Relaxed structures: AlBN2

Biaxial strain was applied to AlBN2 in the (001) plane. Positive strain is tensile. Indices refer to the conventional cell of the ordered crystal (Cm). The atoms and the rest of the lattice relaxed, so that the only stress is the imposed one.

AlBN2 (Cm), relaxed in r2SCAN+rVV10 (VASP):
{"group": "Cm", "cell": {"a": 5.634, "b": 2.71, "c": 4.813, "beta": 103.58}, "sites": [["Al", "2a", 0.4212, 0, 0.4704], ["B", "2a", 0.0153, 0, 0.0064], ["N", "2a", 0.077, 0, 0.3262], ["N", "2a", 0.4891, 0, 0.8646]]}

AlBN2 (Cm), relaxed in LDA (Quantum ESPRESSO):
{"group": "Cm", "cell": {"a": 5.602, "b": 2.697, "c": 4.803, "beta": 103.75}, "sites": [["Al", "2a", 0.4211, 0, 0.4709], ["B", "2a", 0.0152, 0, 0.0061], ["N", "2a", 0.0765, 0, 0.3249], ["N", "2a", 0.4899, 0, 0.8657]]}

AlBN2 (Cm), -1.5% biaxial strain in the (001) plane, relaxed in r2SCAN+rVV10 (VASP):
{"group": "Cm", "cell": {"a": 5.549, "b": 2.67, "c": 4.832, "beta": 103.48}, "sites": [["Al", "2a", 0.421, 0, 0.4722], ["B", "2a", 0.0154, 0, 0.0065], ["N", "2a", 0.0769, 0, 0.3247], ["N", "2a", 0.4895, 0, 0.8641]]}

AlBN2 (Cm), -1.5% biaxial strain in the (001) plane, relaxed in rev-vdW-DF2 (VASP):
{"group": "Cm", "cell": {"a": 5.577, "b": 2.68, "c": 4.863, "beta": 103.67}, "sites": [["Al", "2a", 0.4211, 0, 0.4725], ["B", "2a", 0.0151, 0, 0.0065], ["N", "2a", 0.0765, 0, 0.3238], ["N", "2a", 0.49, 0, 0.8648]]}

AlBN2 (Cm), -1.5% biaxial strain in the (001) plane, relaxed in LDA (Quantum ESPRESSO):
{"group": "Cm", "cell": {"a": 5.518, "b": 2.657, "c": 4.825, "beta": 103.72}, "sites": [["Al", "2a", 0.421, 0, 0.4728], ["B", "2a", 0.0152, 0, 0.0064], ["N", "2a", 0.0761, 0, 0.3232], ["N", "2a", 0.4905, 0, 0.8651]]}

AlBN2 (Cm), -0.75% biaxial strain in the (001) plane, relaxed in r2SCAN+rVV10 (VASP):
{"group": "Cm", "cell": {"a": 5.592, "b": 2.69, "c": 4.822, "beta": 103.53}, "sites": [["Al", "2a", 0.4211, 0, 0.4713], ["B", "2a", 0.0153, 0, 0.0065], ["N", "2a", 0.077, 0, 0.3255], ["N", "2a", 0.4893, 0, 0.8644]]}

AlBN2 (Cm), -0.75% biaxial strain in the (001) plane, relaxed in rev-vdW-DF2 (VASP):
{"group": "Cm", "cell": {"a": 5.619, "b": 2.7, "c": 4.853, "beta": 103.71}, "sites": [["Al", "2a", 0.4211, 0, 0.4715], ["B", "2a", 0.0151, 0, 0.0064], ["N", "2a", 0.0765, 0, 0.3246], ["N", "2a", 0.4899, 0, 0.865]]}

AlBN2 (Cm), -0.75% biaxial strain in the (001) plane, relaxed in LDA (Quantum ESPRESSO):
{"group": "Cm", "cell": {"a": 5.56, "b": 2.677, "c": 4.814, "beta": 103.72}, "sites": [["Al", "2a", 0.421, 0, 0.4718], ["B", "2a", 0.0152, 0, 0.0062], ["N", "2a", 0.0763, 0, 0.3241], ["N", "2a", 0.4902, 0, 0.8654]]}

AlBN2 (Cm), +0.75% biaxial strain in the (001) plane, relaxed in r2SCAN+rVV10 (VASP):
{"group": "Cm", "cell": {"a": 5.676, "b": 2.731, "c": 4.804, "beta": 103.65}, "sites": [["Al", "2a", 0.4214, 0, 0.4695], ["B", "2a", 0.0153, 0, 0.0064], ["N", "2a", 0.077, 0, 0.3269], ["N", "2a", 0.489, 0, 0.8648]]}

AlBN2 (Cm), +0.75% biaxial strain in the (001) plane, relaxed in rev-vdW-DF2 (VASP):
{"group": "Cm", "cell": {"a": 5.704, "b": 2.741, "c": 4.834, "beta": 103.83}, "sites": [["Al", "2a", 0.4215, 0, 0.4698], ["B", "2a", 0.0151, 0, 0.0063], ["N", "2a", 0.0766, 0, 0.326], ["N", "2a", 0.4896, 0, 0.8655]]}

AlBN2 (Cm), +0.75% biaxial strain in the (001) plane, relaxed in LDA (Quantum ESPRESSO):
{"group": "Cm", "cell": {"a": 5.644, "b": 2.718, "c": 4.792, "beta": 103.8}, "sites": [["Al", "2a", 0.4212, 0, 0.4699], ["B", "2a", 0.0152, 0, 0.006], ["N", "2a", 0.0765, 0, 0.3256], ["N", "2a", 0.4897, 0, 0.866]]}

AlBN2 (Cm), +1.5% biaxial strain in the (001) plane, relaxed in r2SCAN+rVV10 (VASP):
{"group": "Cm", "cell": {"a": 5.718, "b": 2.751, "c": 4.795, "beta": 103.72}, "sites": [["Al", "2a", 0.4217, 0, 0.4686], ["B", "2a", 0.0152, 0, 0.0064], ["N", "2a", 0.0769, 0, 0.3275], ["N", "2a", 0.4889, 0, 0.865]]}

AlBN2 (Cm), +1.5% biaxial strain in the (001) plane, relaxed in rev-vdW-DF2 (VASP):
{"group": "Cm", "cell": {"a": 5.747, "b": 2.761, "c": 4.825, "beta": 103.9}, "sites": [["Al", "2a", 0.4217, 0, 0.4689], ["B", "2a", 0.015, 0, 0.0063], ["N", "2a", 0.0765, 0, 0.3267], ["N", "2a", 0.4895, 0, 0.8657]]}

AlBN2 (Cm), +1.5% biaxial strain in the (001) plane, relaxed in LDA (Quantum ESPRESSO):
{"group": "Cm", "cell": {"a": 5.686, "b": 2.738, "c": 4.782, "beta": 103.86}, "sites": [["Al", "2a", 0.4214, 0, 0.469], ["B", "2a", 0.0152, 0, 0.006], ["N", "2a", 0.0765, 0, 0.3264], ["N", "2a", 0.4896, 0, 0.8662]]}

AlBN2 (Cm), +1.5% biaxial strain in the (001) plane, other dimensions held, relaxed in r2SCAN+rVV10 (VASP):
{"group": "Cm", "cell": {"a": 5.718, "b": 2.751, "c": 4.817, "beta": 103.79}, "sites": [["Al", "2a", 0.4219, 0, 0.4691], ["B", "2a", 0.0151, 0, 0.0065], ["N", "2a", 0.0765, 0, 0.327], ["N", "2a", 0.4893, 0, 0.865]]}

AlBN2 (Cm), +1.5% biaxial strain in the (001) plane, other dimensions held, relaxed in rev-vdW-DF2 (VASP):
{"group": "Cm", "cell": {"a": 5.747, "b": 2.761, "c": 4.847, "beta": 103.96}, "sites": [["Al", "2a", 0.422, 0, 0.4694], ["B", "2a", 0.0149, 0, 0.0064], ["N", "2a", 0.0761, 0, 0.3261], ["N", "2a", 0.4898, 0, 0.8657]]}

AlBN2 (Cm), +1.5% biaxial strain in the (001) plane, other dimensions held, relaxed in LDA (Quantum ESPRESSO):
{"group": "Cm", "cell": {"a": 5.686, "b": 2.738, "c": 4.807, "beta": 103.94}, "sites": [["Al", "2a", 0.4217, 0, 0.4696], ["B", "2a", 0.015, 0, 0.0061], ["N", "2a", 0.0761, 0, 0.3257], ["N", "2a", 0.49, 0, 0.8662]]}
